Relaxed structures: Fe16Al11ZnGe4

A second Zn atom was put on Al sites at different distances from the first, in Zn-doped Fe4Al3Ge. All runs used one cell of 32 atoms, in which the atoms and the lattice relaxed.

Fe16Al11ZnGe4 (I4mm), spin-polarized, relaxed in r2SCAN:
{"group": "I4mm", "cell": {"a": 5.685, "c": 23.376}, "sites": [["Al", "2a", 0, 0, 0.1239], ["Al", "2a", 0, 0, 0.2426], ["Al", "2a", 0, 0, 0.6241], ["Al", "2a", 0, 0, 0.7408], ["Al", "2a", 0, 0, 0.8835], ["Al", "4b", 0, 0.5, 0.1241], ["Al", "4b", 0, 0.5, 0.2419], ["Al", "4b", 0, 0.5, 0.3823], ["Fe", "8c", 0.2455, 0.2455, 0.8124], ["Fe", "8c", 0.2486, 0.2486, 0.4434], ["Fe", "8c", 0.2491, 0.2491, 0.1845], ["Fe", "8c", 0.2497, 0.2497, 0.0597], ["Ge", "2a", 0, 0, 0.0021], ["Ge", "2a", 0, 0, 0.5026], ["Ge", "4b", 0, 0.5, 0.0026], ["Zn", "2a", 0, 0, 0.3783]]}

Fe16Al11ZnGe4 (I4mm), spin-polarized, relaxed in PBEsol:
{"group": "I4mm", "cell": {"a": 5.693, "c": 22.676}, "sites": [["Al", "2a", 0, 0, 0.1252], ["Al", "2a", 0, 0, 0.2491], ["Al", "2a", 0, 0, 0.625], ["Al", "2a", 0, 0, 0.7495], ["Al", "2a", 0, 0, 0.8749], ["Al", "4b", 0, 0.5, 0.1251], ["Al", "4b", 0, 0.5, 0.2495], ["Al", "4b", 0, 0.5, 0.3752], ["Fe", "8c", 0.2494, 0.2494, 0.3124], ["Fe", "8c", 0.2495, 0.2495, 0.6874], ["Fe", "8c", 0.2496, 0.2496, 0.0597], ["Fe", "8c", 0.25, 0.25, 0.4405], ["Ge", "2a", 0, 0, 0], ["Ge", "2a", 0, 0, 0.5004], ["Ge", "4b", 0, 0.5, 0.0003], ["Zn", "2a", 0, 0, 0.3753]]}

Fe8Al5ZnGe2 (Amm2), close pair, spin-polarized, relaxed in r2SCAN (doubtful):
{"group": "Amm2", "cell": {"a": 2.967, "b": 5.928, "c": 21.884}, "sites": [["Al", "2a", 0, 0, 0.2516], ["Al", "2a", 0, 0, 0.3734], ["Al", "2a", 0, 0, 0.6254], ["Al", "2a", 0, 0, 0.7526], ["Al", "2a", 0, 0, 0.8738], ["Fe", "4e", 0.5, 0.2477, 0.6874], ["Fe", "4e", 0.5, 0.2497, 0.4417], ["Fe", "4e", 0.5, 0.2497, 0.8094], ["Fe", "4e", 0.5, 0.2499, 0.0623], ["Ge", "2a", 0, 0, 0.497], ["Ge", "2a", 0, 0, 0.9979], ["Zn", "2a", 0, 0, 0.1265]]}

Fe8Al5ZnGe2 (Amm2), close pair, spin-polarized, relaxed in PBEsol (doubtful: it relaxed to a cell whose proportions differ from the given one's by over 8%):
{"group": "Amm2", "cell": {"a": 2.849, "b": 5.692, "c": 22.695}, "sites": [["Al", "2a", 0, 0, 0.2513], ["Al", "2a", 0, 0, 0.3748], ["Al", "2a", 0, 0, 0.6247], ["Al", "2a", 0, 0, 0.7512], ["Al", "2a", 0, 0, 0.8749], ["Fe", "4e", 0.5, 0.2487, 0.1877], ["Fe", "4e", 0.5, 0.2495, 0.4403], ["Fe", "4e", 0.5, 0.2495, 0.8128], ["Fe", "4e", 0.5, 0.2497, 0.5592], ["Ge", "2a", 0, 0, 0.4995], ["Ge", "2a", 0, 0, 0.9993], ["Zn", "2a", 0, 0, 0.1244]]}

Fe8Al5ZnGe2 (I4mm), middle pair, spin-polarized, relaxed in r2SCAN:
{"group": "I4mm", "cell": {"a": 5.698, "c": 23.267}, "sites": [["Al", "2a", 0, 0, 0.1242], ["Al", "2a", 0, 0, 0.2417], ["Al", "2a", 0, 0, 0.6242], ["Al", "2a", 0, 0, 0.7417], ["Al", "4b", 0, 0.5, 0.1244], ["Al", "4b", 0, 0.5, 0.2423], ["Al", "4b", 0, 0.5, 0.3823], ["Fe", "8c", 0.2499, 0.2499, 0.3123], ["Fe", "8c", 0.2499, 0.2499, 0.1847], ["Fe", "8c", 0.25, 0.25, 0.9435], ["Fe", "8c", 0.25, 0.25, 0.5597], ["Ge", "2a", 0, 0, 0.0026], ["Ge", "2a", 0, 0, 0.5026], ["Ge", "4b", 0, 0.5, 0.0028], ["Zn", "2a", 0, 0, 0.3793], ["Zn", "2a", 0, 0, 0.8793]]}

Fe8Al5ZnGe2 (I4mm), middle pair, spin-polarized, relaxed in PBEsol:
{"group": "I4mm", "cell": {"a": 5.692, "c": 22.724}, "sites": [["Al", "2a", 0, 0, 0.1251], ["Al", "2a", 0, 0, 0.2486], ["Al", "2a", 0, 0, 0.6251], ["Al", "2a", 0, 0, 0.7486], ["Al", "4b", 0, 0.5, 0.1251], ["Al", "4b", 0, 0.5, 0.2488], ["Al", "4b", 0, 0.5, 0.3756], ["Fe", "8c", 0.25, 0.25, 0.3122], ["Fe", "8c", 0.25, 0.25, 0.6872], ["Fe", "8c", 0.25, 0.25, 0.941], ["Fe", "8c", 0.25, 0.25, 0.5598], ["Ge", "2a", 0, 0, 0.0006], ["Ge", "2a", 0, 0, 0.5006], ["Ge", "4b", 0, 0.5, 0.0008], ["Zn", "2a", 0, 0, 0.3754], ["Zn", "2a", 0, 0, 0.8753]]}

Fe8Al5ZnGe2 (I4mm), far pair, spin-polarized, relaxed in r2SCAN:
{"group": "I4mm", "cell": {"a": 5.604, "c": 24.844}, "sites": [["Al", "2a", 0, 0, 0.1133], ["Al", "2a", 0, 0, 0.2508], ["Al", "2a", 0, 0, 0.6144], ["Al", "2a", 0, 0, 0.8872], ["Al", "4b", 0, 0.5, 0.1141], ["Al", "4b", 0, 0.5, 0.2498], ["Al", "4b", 0, 0.5, 0.3863], ["Fe", "8c", 0.2467, 0.2467, 0.8184], ["Fe", "8c", 0.2471, 0.2471, 0.1812], ["Fe", "8c", 0.2488, 0.2488, 0.4449], ["Fe", "8c", 0.2499, 0.2499, 0.5559], ["Ge", "2a", 0, 0, 0.5004], ["Ge", "2a", 0, 0, 0], ["Ge", "4b", 0, 0.5, 0.0004], ["Zn", "2a", 0, 0, 0.3827], ["Zn", "2a", 0, 0, 0.7484]]}

Fe8Al5ZnGe2 (I4mm), far pair, spin-polarized, relaxed in PBEsol (doubtful: it relaxed to a cell whose proportions differ from the given one's by over 8%):
{"group": "I4mm", "cell": {"a": 5.691, "c": 22.718}, "sites": [["Al", "2a", 0, 0, 0.1249], ["Al", "2a", 0, 0, 0.2487], ["Al", "2a", 0, 0, 0.6244], ["Al", "2a", 0, 0, 0.8754], ["Al", "4b", 0, 0.5, 0.1248], ["Al", "4b", 0, 0.5, 0.2494], ["Al", "4b", 0, 0.5, 0.3757], ["Fe", "8c", 0.2488, 0.2488, 0.3125], ["Fe", "8c", 0.2489, 0.2489, 0.6872], ["Fe", "8c", 0.2495, 0.2495, 0.0597], ["Fe", "8c", 0.25, 0.25, 0.9406], ["Ge", "2a", 0, 0, 0.5004], ["Ge", "2a", 0, 0, 0.9999], ["Ge", "4b", 0, 0.5, 0.0003], ["Zn", "2a", 0, 0, 0.3758], ["Zn", "2a", 0, 0, 0.75]]}

Fe4Al3Ge (P4/mmm), spin-polarized, relaxed in r2SCAN:
{"group": "P4/mmm", "cell": {"a": 2.849, "c": 11.372}, "sites": [["Al", "1c", 0.5, 0.5, 0], ["Al", "2h", 0.5, 0.5, 0.2523], ["Fe", "2g", 0, 0, 0.1246], ["Fe", "2g", 0, 0, 0.3808], ["Ge", "1d", 0.5, 0.5, 0.5]]}
